Computed properties of Sc3Y2N5 (Immm)

This crystal was built from Sc3In2N5 (Immm; itself made from ScN by substitution) by replacing In by Y.

How was it computed?
Structure relaxed by PBEsol in a DFT program. Also run on that structure: the hybrid HSE06. Relaxed separately: the machine-learned potential MACE-MPA-0 and r2SCAN.

Computing times, on virtual CPUs of a shared Intel Xeon (Granite Rapids) server
Method | k-points | One run
PBEsol | 8×8×8 | 83 s on 1 CPU
r2SCAN | 8×8×8 | 3.8 min on 1 CPU
HSE06 | 4×4×4 | 2.3 min on 2 CPUs
MACE-MPA-0 | n/a | under 1 s on 1 CPU
One run is the wall time to compute the 10-atom cell from scratch, at fixed geometry with those k-points, plus any analysis of its bands, orbitals and charges, which differs between methods.

Where are the atoms?
The crystal is orthorhombic (Immm). Its primitive cell in POSCAR format:
Sc3Y2N5
1.0
-3.2606 0 0
0 4.6547 0
1.6303 2.3274 -8.1893
N Sc Y
5 3 2
Direct
0.5939 0.9061 0.1877
0 0.5 0
0.4061 0.0939 0.8123
0.8068 0.6932 0.6137
0.1932 0.3068 0.3863
0.5953 0.4047 0.1907
0 0 0
0.4047 0.5953 0.8093
0.803 0.197 0.606
0.197 0.803 0.394

Y has 6 N at 2.33 to 2.43 Å; Sc has 6 N at 2.24 to 2.33 Å.

What is known of its stability?
At 0 K, PBEsol finds no imaginary vibration at the zone centre.

What does the calculation predict?
Property | Method and value
Band gap (eV) | PBEsol gives 0.00, HSE06 gives 0.92, r2SCAN gives 0.42
Formation energy (eV/atom) | PBEsol gives −1.924, MACE-MPA-0 gives −1.820, r2SCAN gives −2.047
Volume per atom (Å³) | PBEsol gives 12.43, MACE-MPA-0 gives 12.88, r2SCAN gives 12.71
Bulk modulus (GPa) | PBEsol gives 192, MACE-MPA-0 gives 187
Harmonic-mean hole mass (m_e) | r2SCAN gives 0.37
Shear modulus (GPa) | PBEsol gives 143, MACE-MPA-0 gives 143
Highest TO phonon at Γ (cm⁻¹) | PBEsol gives 611, MACE-MPA-0 gives 601

It has no band gap in PBEsol.